Relaxed structures: MgZn6S6Se

Biaxial strain was applied to MgZn6S6Se in the (0001) plane. Positive strain is tensile. Indices refer to the conventional cell of the ordered crystal (R3m). The atoms and the rest of the lattice relaxed, so that the only stress is the imposed one.

MgZn6S6Se (R3m), relaxed in PBEsol (VASP):
{"group": "R3m", "cell": {"a": 3.843, "c": 66.077}, "sites": [["Mg", "3a", 0, 0, 0.0001], ["S", "3a", 0, 0, 0.0372], ["S", "3a", 0, 0, 0.3199], ["S", "3a", 0, 0, 0.4635], ["S", "3a", 0, 0, 0.6068], ["S", "3a", 0, 0, 0.7504], ["S", "3a", 0, 0, 0.8937], ["Se", "3a", 0, 0, 0.1783], ["Zn", "3a", 0, 0, 0.1414], ["Zn", "3a", 0, 0, 0.2847], ["Zn", "3a", 0, 0, 0.4283], ["Zn", "3a", 0, 0, 0.5716], ["Zn", "3a", 0, 0, 0.7153], ["Zn", "3a", 0, 0, 0.8587]]}

MgZn6S6Se (R3m), -2% biaxial strain in the (0001) plane, relaxed in r2SCAN (VASP):
{"group": "R3m", "cell": {"a": 3.785, "c": 67.198}, "sites": [["Mg", "3a", 0, 0, 0.0003], ["S", "3a", 0, 0, 0.0367], ["S", "3a", 0, 0, 0.3197], ["S", "3a", 0, 0, 0.4633], ["S", "3a", 0, 0, 0.6065], ["S", "3a", 0, 0, 0.7501], ["S", "3a", 0, 0, 0.8934], ["Se", "3a", 0, 0, 0.178], ["Zn", "3a", 0, 0, 0.1417], ["Zn", "3a", 0, 0, 0.285], ["Zn", "3a", 0, 0, 0.4287], ["Zn", "3a", 0, 0, 0.5719], ["Zn", "3a", 0, 0, 0.7155], ["Zn", "3a", 0, 0, 0.859]]}

MgZn6S6Se (R3m), -2% biaxial strain in the (0001) plane, relaxed in PBEsol (VASP):
{"group": "R3m", "cell": {"a": 3.766, "c": 66.982}, "sites": [["Mg", "3a", 0, 0, 0.9996], ["S", "3a", 0, 0, 0.1066], ["S", "3a", 0, 0, 0.2498], ["S", "3a", 0, 0, 0.3935], ["S", "3a", 0, 0, 0.5368], ["S", "3a", 0, 0, 0.6805], ["S", "3a", 0, 0, 0.9631], ["Se", "3a", 0, 0, 0.8221], ["Zn", "3a", 0, 0, 0.1409], ["Zn", "3a", 0, 0, 0.2844], ["Zn", "3a", 0, 0, 0.4281], ["Zn", "3a", 0, 0, 0.5713], ["Zn", "3a", 0, 0, 0.715], ["Zn", "3a", 0, 0, 0.8583]]}

MgZn6S6Se (R3m), -1% biaxial strain in the (0001) plane, relaxed in r2SCAN (VASP):
{"group": "R3m", "cell": {"a": 3.824, "c": 66.767}, "sites": [["Mg", "3a", 0, 0, 0.9998], ["S", "3a", 0, 0, 0.1065], ["S", "3a", 0, 0, 0.2497], ["S", "3a", 0, 0, 0.3933], ["S", "3a", 0, 0, 0.5366], ["S", "3a", 0, 0, 0.6801], ["S", "3a", 0, 0, 0.9631], ["Se", "3a", 0, 0, 0.8219], ["Zn", "3a", 0, 0, 0.1412], ["Zn", "3a", 0, 0, 0.2846], ["Zn", "3a", 0, 0, 0.4283], ["Zn", "3a", 0, 0, 0.5715], ["Zn", "3a", 0, 0, 0.715], ["Zn", "3a", 0, 0, 0.8585]]}

MgZn6S6Se (R3m), -1% biaxial strain in the (0001) plane, relaxed in PBEsol (VASP):
{"group": "R3m", "cell": {"a": 3.804, "c": 66.524}, "sites": [["Mg", "3a", 0, 0, 0.9997], ["S", "3a", 0, 0, 0.1064], ["S", "3a", 0, 0, 0.2497], ["S", "3a", 0, 0, 0.3934], ["S", "3a", 0, 0, 0.5366], ["S", "3a", 0, 0, 0.6803], ["S", "3a", 0, 0, 0.9629], ["Se", "3a", 0, 0, 0.8219], ["Zn", "3a", 0, 0, 0.1411], ["Zn", "3a", 0, 0, 0.2845], ["Zn", "3a", 0, 0, 0.4282], ["Zn", "3a", 0, 0, 0.5715], ["Zn", "3a", 0, 0, 0.7152], ["Zn", "3a", 0, 0, 0.8585]]}

MgZn6S6Se (R3m), +1% biaxial strain in the (0001) plane, relaxed in r2SCAN (VASP):
{"group": "R3m", "cell": {"a": 3.901, "c": 65.925}, "sites": [["Mg", "3a", 0, 0, 0.0001], ["S", "3a", 0, 0, 0.1062], ["S", "3a", 0, 0, 0.2496], ["S", "3a", 0, 0, 0.3929], ["S", "3a", 0, 0, 0.5364], ["S", "3a", 0, 0, 0.6797], ["S", "3a", 0, 0, 0.9629], ["Se", "3a", 0, 0, 0.8216], ["Zn", "3a", 0, 0, 0.1415], ["Zn", "3a", 0, 0, 0.285], ["Zn", "3a", 0, 0, 0.4284], ["Zn", "3a", 0, 0, 0.5719], ["Zn", "3a", 0, 0, 0.7151], ["Zn", "3a", 0, 0, 0.8588]]}

MgZn6S6Se (R3m), +1% biaxial strain in the (0001) plane, relaxed in PBEsol (VASP):
{"group": "R3m", "cell": {"a": 3.881, "c": 65.643}, "sites": [["Mg", "3a", 0, 0, 0], ["S", "3a", 0, 0, 0.1062], ["S", "3a", 0, 0, 0.2495], ["S", "3a", 0, 0, 0.3931], ["S", "3a", 0, 0, 0.5364], ["S", "3a", 0, 0, 0.6799], ["S", "3a", 0, 0, 0.9627], ["Se", "3a", 0, 0, 0.8216], ["Zn", "3a", 0, 0, 0.1414], ["Zn", "3a", 0, 0, 0.2848], ["Zn", "3a", 0, 0, 0.4285], ["Zn", "3a", 0, 0, 0.5718], ["Zn", "3a", 0, 0, 0.7153], ["Zn", "3a", 0, 0, 0.8588]]}

MgZn6S6Se (R3m), +2% biaxial strain in the (0001) plane, relaxed in r2SCAN (VASP):
{"group": "R3m", "cell": {"a": 3.939, "c": 65.521}, "sites": [["Mg", "3a", 0, 0, 0.0003], ["S", "3a", 0, 0, 0.106], ["S", "3a", 0, 0, 0.2495], ["S", "3a", 0, 0, 0.3928], ["S", "3a", 0, 0, 0.5363], ["S", "3a", 0, 0, 0.6795], ["S", "3a", 0, 0, 0.9628], ["Se", "3a", 0, 0, 0.8214], ["Zn", "3a", 0, 0, 0.1416], ["Zn", "3a", 0, 0, 0.2851], ["Zn", "3a", 0, 0, 0.4285], ["Zn", "3a", 0, 0, 0.572], ["Zn", "3a", 0, 0, 0.7153], ["Zn", "3a", 0, 0, 0.8589]]}

MgZn6S6Se (R3m), +2% biaxial strain in the (0001) plane, relaxed in PBEsol (VASP):
{"group": "R3m", "cell": {"a": 3.92, "c": 65.217}, "sites": [["Mg", "3a", 0, 0, 0.0002], ["S", "3a", 0, 0, 0.106], ["S", "3a", 0, 0, 0.2494], ["S", "3a", 0, 0, 0.3929], ["S", "3a", 0, 0, 0.5362], ["S", "3a", 0, 0, 0.6798], ["S", "3a", 0, 0, 0.9626], ["Se", "3a", 0, 0, 0.8214], ["Zn", "3a", 0, 0, 0.1416], ["Zn", "3a", 0, 0, 0.285], ["Zn", "3a", 0, 0, 0.4286], ["Zn", "3a", 0, 0, 0.572], ["Zn", "3a", 0, 0, 0.7154], ["Zn", "3a", 0, 0, 0.8589]]}

MgZn6S6Se (R3m), +2% biaxial strain in the (0001) plane, other dimensions held, relaxed in r2SCAN (VASP):
{"group": "R3m", "cell": {"a": 3.939, "c": 66.336}, "sites": [["Mg", "3a", 0, 0, 0.0001], ["S", "3a", 0, 0, 0.1062], ["S", "3a", 0, 0, 0.2496], ["S", "3a", 0, 0, 0.3929], ["S", "3a", 0, 0, 0.5364], ["S", "3a", 0, 0, 0.6796], ["S", "3a", 0, 0, 0.9629], ["Se", "3a", 0, 0, 0.8215], ["Zn", "3a", 0, 0, 0.1416], ["Zn", "3a", 0, 0, 0.2849], ["Zn", "3a", 0, 0, 0.4284], ["Zn", "3a", 0, 0, 0.5719], ["Zn", "3a", 0, 0, 0.7151], ["Zn", "3a", 0, 0, 0.8588]]}

MgZn6S6Se (R3m), +2% biaxial strain in the (0001) plane, other dimensions held, relaxed in PBEsol (VASP):
{"group": "R3m", "cell": {"a": 3.92, "c": 66.077}, "sites": [["Mg", "3a", 0, 0, 0.0001], ["S", "3a", 0, 0, 0.1062], ["S", "3a", 0, 0, 0.2494], ["S", "3a", 0, 0, 0.3931], ["S", "3a", 0, 0, 0.5363], ["S", "3a", 0, 0, 0.6799], ["S", "3a", 0, 0, 0.9627], ["Se", "3a", 0, 0, 0.8215], ["Zn", "3a", 0, 0, 0.1415], ["Zn", "3a", 0, 0, 0.2848], ["Zn", "3a", 0, 0, 0.4285], ["Zn", "3a", 0, 0, 0.5718], ["Zn", "3a", 0, 0, 0.7153], ["Zn", "3a", 0, 0, 0.8587]]}
